Relaxed structures: Nb6BC3

One point defect at a time was put into Nb6BC3: B-on-C antisite (next to 1 C and 8 Nb); C vacancy (next to 1 B); Nb vacancy (site 4 of 4). The perfect cell has 30 atoms. Its lattice was held, and the atoms relaxed.

Nb6BC3 (C2), relaxed in r2SCAN:
{"group": "C2", "cell": {"a": 8.818, "b": 8.596, "c": 3.226, "beta": 90.0}, "sites": [["B", "2b", 0, 0.1295, 0.5], ["C", "2b", 0, 0.8713, 0.5], ["C", "4c", 0.1448, 0.4995, 0.4998], ["Nb", "2a", 0, 0.3422, 0], ["Nb", "2a", 0, 0.6656, 0], ["Nb", "4c", 0.1653, 0.9974, 0.0003], ["Nb", "4c", 0.2483, 0.7488, 0.5001]]}

Nb6BC3 (C2), relaxed in PBEsol:
{"group": "C2", "cell": {"a": 8.753, "b": 8.488, "c": 3.208, "beta": 90.0}, "sites": [["B", "2a", 0, 0.3804, 0], ["C", "2a", 0, 0.6185, 0], ["C", "4c", 0.1404, 0.0003, 0.9999], ["Nb", "2b", 0, 0.1601, 0.5], ["Nb", "2b", 0, 0.8326, 0.5], ["Nb", "4c", 0.1684, 0.503, 0.4996], ["Nb", "4c", 0.2482, 0.751, 0.9999]]}

Nb6BC3 (C2), relaxed in r2SCAN+D3(BJ):
{"group": "C2", "cell": {"a": 8.784, "b": 8.524, "c": 3.216, "beta": 90.0}, "sites": [["B", "2b", 0, 0.1238, 0.5], ["C", "2b", 0, 0.8775, 0.5], ["C", "4c", 0.1426, 0.4996, 0.4998], ["Nb", "2a", 0, 0.3405, 0], ["Nb", "2a", 0, 0.6662, 0], ["Nb", "4c", 0.1667, 0.9974, 0.0003], ["Nb", "4c", 0.2483, 0.7489, 0.5001]]}

A neutral B-on-C antisite (next to 1 C and 8 Nb) in Nb6BC3 (C2), 30-atom cell, relaxed in r2SCAN:
30
Lattice="6.1568 0.0785 3.2257 0.0785 6.1568 3.2257 -6.1568 -0.0785 6.4514" pbc="T T T"
Nb 2.053 1.05 1.665
C -2.197 0.848 3.208
C 3.965 0.93 3.238
B 0.732 2.409 3.244
C -0.62 3.759 3.235
Nb 0.085 6.155 3.232
Nb 2.104 1.016 4.835
Nb -1.048 2.027 4.833
Nb 5.135 2.125 4.84
Nb 1.091 4.168 4.844
Nb 4.196 5.145 4.889
B 0.711 2.387 6.432
Nb -3.045 3.043 6.441
C -0.636 3.74 6.44
B -2.416 0.619 6.452
Nb 3.118 3.13 6.453
C 2.272 5.317 6.461
Nb 0.06 6.153 6.454
Nb 2.049 1.047 8.016
Nb -1.964 5.062 8.018
Nb -1.049 2.018 8.067
Nb -5.058 4.087 8.064
Nb 1.076 4.142 8.059
Nb 4.171 5.185 8.06
B 0.745 2.373 9.679
Nb -3.029 3.075 9.683
C -0.657 3.774 9.681
C 2.275 5.316 9.672
C -3.644 5.468 9.68
Nb 0.056 6.137 9.668

A neutral B-on-C antisite (next to 1 C and 8 Nb) in Nb6BC3 (C2), 30-atom cell, relaxed in PBEsol:
30
Lattice="6.0955 0.0938 3.2082 0.0938 6.0955 3.2082 -6.0955 -0.0938 6.4163" pbc="T T T"
Nb 2.033 1.047 1.658
C -2.19 0.813 3.194
C 3.913 0.914 3.219
B 0.721 2.395 3.227
C -0.6 3.715 3.219
Nb 0.1 6.095 3.214
Nb 2.081 1.016 4.809
Nb -1.039 1.999 4.806
Nb 5.077 2.109 4.815
Nb 1.098 4.139 4.816
Nb -1.942 5.04 4.809
Nb 4.174 5.097 4.863
B -2.392 0.604 6.416
B 0.702 2.376 6.396
Nb -3.007 3.006 6.406
Nb 3.096 3.106 6.418
C -0.615 3.698 6.403
C 2.283 5.285 6.426
Nb 0.076 6.09 6.419
Nb 2.028 1.043 7.969
Nb -1.039 1.993 8.023
Nb -4.991 4.042 8.022
Nb 1.084 4.115 8.015
Nb -1.925 4.998 7.973
B 0.728 2.368 9.626
Nb -2.989 3.037 9.631
C -0.628 3.724 9.628
C 2.284 5.284 9.618
C -3.595 5.401 9.628
Nb 0.072 6.074 9.615

A neutral B-on-C antisite (next to 1 C and 8 Nb) in Nb6BC3 (C2), 30-atom cell, relaxed in r2SCAN+D3(BJ):
30
Lattice="6.1193 0.092 3.2159 0.092 6.1193 3.2159 -6.1193 -0.092 6.4319" pbc="T T T"
Nb 2.039 1.053 1.661
C -2.19 0.828 3.199
C 3.936 0.925 3.227
B 0.725 2.402 3.235
C -0.604 3.73 3.226
Nb 0.1 6.117 3.222
Nb 2.087 1.021 4.821
Nb -1.041 2.006 4.819
Nb 5.103 2.119 4.825
Nb 1.099 4.149 4.829
Nb -1.956 5.065 4.82
Nb 4.186 5.12 4.875
B -2.403 0.607 6.432
B 0.706 2.381 6.412
Nb -3.019 3.017 6.422
Nb 3.106 3.118 6.434
C -0.619 3.712 6.42
C 2.28 5.297 6.441
Nb 0.075 6.115 6.434
Nb 2.035 1.05 7.991
Nb -1.041 1.999 8.041
Nb -5.014 4.054 8.041
Nb 1.083 4.123 8.035
Nb -1.937 5.023 7.993
B 0.737 2.369 9.649
C 2.282 5.296 9.643
Nb 0.069 6.1 9.639
Nb -3.003 3.05 9.654
C -0.637 3.743 9.651
C -3.608 5.426 9.651

A neutral C vacancy (next to 1 B) in Nb6BC3 (C2), 30-atom cell, relaxed in r2SCAN:
{"group": "C2", "cell": {"a": 10.926, "b": 8.596, "c": 9.39, "beta": 123.72}, "sites": [["B", "2b", 0, 0.8736, 0.5], ["B", "4c", 0.1647, 0.3715, 0.1645], ["C", "4c", 0.0471, 0.499, 0.4034], ["C", "4c", 0.1175, 0.0023, 0.2658], ["C", "4c", 0.1723, 0.627, 0.1721], ["C", "4c", 0.2141, 0.9986, 0.0725], ["Nb", "2a", 0, 0.157, 0], ["Nb", "2a", 0, 0.8325, 0], ["Nb", "4c", 0.0549, 0.5037, 0.8898], ["Nb", "4c", 0.0834, 0.2523, 0.3331], ["Nb", "4c", 0.085, 0.7506, 0.3333], ["Nb", "4c", 0.1125, 0.9976, 0.7822], ["Nb", "4c", 0.1665, 0.6627, 0.6666], ["Nb", "4c", 0.1675, 0.3444, 0.6691], ["Nb", "4c", 0.2255, 0.9998, 0.557], ["Nb", "4c", 0.2491, 0.2502, 0.9983]]}

A neutral C vacancy (next to 1 B) in Nb6BC3 (C2), 30-atom cell, relaxed in PBEsol:
{"group": "C2", "cell": {"a": 10.853, "b": 8.488, "c": 9.322, "beta": 123.63}, "sites": [["B", "2b", 0, 0.876, 0.5], ["B", "4c", 0.1658, 0.384, 0.1654], ["C", "4c", 0.0463, 0.4987, 0.4069], ["C", "4c", 0.1191, 0.0014, 0.262], ["C", "4c", 0.1717, 0.6137, 0.1712], ["C", "4c", 0.2122, 0.9989, 0.0742], ["Nb", "2a", 0, 0.1609, 0], ["Nb", "2a", 0, 0.8324, 0], ["Nb", "4c", 0.0561, 0.5041, 0.8877], ["Nb", "4c", 0.0836, 0.2521, 0.3333], ["Nb", "4c", 0.0849, 0.75, 0.3333], ["Nb", "4c", 0.1105, 0.9985, 0.7824], ["Nb", "4c", 0.1669, 0.6637, 0.667], ["Nb", "4c", 0.1681, 0.3414, 0.6695], ["Nb", "4c", 0.2251, 0.9999, 0.5541], ["Nb", "4c", 0.2493, 0.2502, 0.9985]]}

A neutral C vacancy (next to 1 B) in Nb6BC3 (C2), 30-atom cell, relaxed in r2SCAN+D3(BJ):
{"group": "C2", "cell": {"a": 10.887, "b": 8.524, "c": 9.354, "beta": 123.68}, "sites": [["B", "2b", 0, 0.8754, 0.5], ["B", "4c", 0.1654, 0.3796, 0.1651], ["C", "4c", 0.0469, 0.499, 0.4053], ["C", "4c", 0.1184, 0.0018, 0.2635], ["C", "4c", 0.172, 0.618, 0.1717], ["C", "4c", 0.213, 0.9988, 0.0733], ["Nb", "2a", 0, 0.1598, 0], ["Nb", "2a", 0, 0.8326, 0], ["Nb", "4c", 0.0556, 0.5038, 0.8886], ["Nb", "4c", 0.0836, 0.2521, 0.3332], ["Nb", "4c", 0.0849, 0.7503, 0.3333], ["Nb", "4c", 0.1112, 0.9981, 0.7821], ["Nb", "4c", 0.1666, 0.6634, 0.6668], ["Nb", "4c", 0.1674, 0.3423, 0.6687], ["Nb", "4c", 0.225, 0.9998, 0.5552], ["Nb", "4c", 0.2492, 0.2503, 0.9985]]}

A neutral Nb vacancy (site 4 of 4) in Nb6BC3 (C2), 30-atom cell, relaxed in r2SCAN:
{"group": "C2", "cell": {"a": 10.926, "b": 8.596, "c": 9.39, "beta": 123.72}, "sites": [["B", "2b", 0, 0.8622, 0.5], ["B", "4c", 0.1685, 0.3844, 0.1685], ["C", "2b", 0, 0.1347, 0.5], ["C", "4c", 0.0469, 0.4957, 0.4018], ["C", "4c", 0.1253, 0.9948, 0.2742], ["C", "4c", 0.172, 0.6091, 0.1704], ["C", "4c", 0.2239, 0.9944, 0.0708], ["Nb", "2a", 0, 0.9043, 0], ["Nb", "4c", 0.0556, 0.5025, 0.8905], ["Nb", "4c", 0.0823, 0.2472, 0.3255], ["Nb", "4c", 0.0829, 0.7483, 0.3279], ["Nb", "4c", 0.1111, 0.0022, 0.7734], ["Nb", "4c", 0.1659, 0.3352, 0.6686], ["Nb", "4c", 0.1675, 0.6575, 0.6688], ["Nb", "4c", 0.2217, 0, 0.5543], ["Nb", "4c", 0.2468, 0.2479, 0.0015]]}

A neutral Nb vacancy (site 4 of 4) in Nb6BC3 (C2), 30-atom cell, relaxed in PBEsol:
{"group": "C2", "cell": {"a": 10.853, "b": 8.488, "c": 9.322, "beta": 123.63}, "sites": [["B", "2b", 0, 0.8695, 0.5], ["B", "4c", 0.1685, 0.3868, 0.1684], ["C", "2b", 0, 0.1264, 0.5], ["C", "4c", 0.0463, 0.4957, 0.4042], ["C", "4c", 0.1268, 0.9948, 0.2731], ["C", "4c", 0.1718, 0.609, 0.1697], ["C", "4c", 0.2241, 0.9942, 0.0737], ["Nb", "2a", 0, 0.8995, 0], ["Nb", "4c", 0.0555, 0.5035, 0.8894], ["Nb", "4c", 0.0824, 0.2469, 0.3256], ["Nb", "4c", 0.0833, 0.7486, 0.3286], ["Nb", "4c", 0.1106, 0.0021, 0.7758], ["Nb", "4c", 0.1656, 0.3334, 0.6681], ["Nb", "4c", 0.1667, 0.6588, 0.6678], ["Nb", "4c", 0.2222, 0.0006, 0.5543], ["Nb", "4c", 0.2463, 0.2477, 0.0014]]}

A neutral Nb vacancy (site 4 of 4) in Nb6BC3 (C2), 30-atom cell, relaxed in r2SCAN+D3(BJ):
{"group": "C2", "cell": {"a": 10.887, "b": 8.524, "c": 9.354, "beta": 123.68}, "sites": [["B", "2b", 0, 0.8656, 0.5], ["B", "4c", 0.168, 0.3847, 0.1681], ["C", "2b", 0, 0.1307, 0.5], ["C", "4c", 0.0465, 0.4957, 0.4026], ["C", "4c", 0.1257, 0.9948, 0.2736], ["C", "4c", 0.1716, 0.6108, 0.1696], ["C", "4c", 0.2239, 0.9941, 0.072], ["Nb", "2a", 0, 0.9017, 0], ["Nb", "4c", 0.0555, 0.503, 0.8903], ["Nb", "4c", 0.0821, 0.2471, 0.3252], ["Nb", "4c", 0.083, 0.7485, 0.3283], ["Nb", "4c", 0.1112, 0.0018, 0.7745], ["Nb", "4c", 0.1658, 0.3344, 0.6685], ["Nb", "4c", 0.1675, 0.6583, 0.6686], ["Nb", "4c", 0.2219, 0.0001, 0.5545], ["Nb", "4c", 0.246, 0.2476, 0.0014]]}
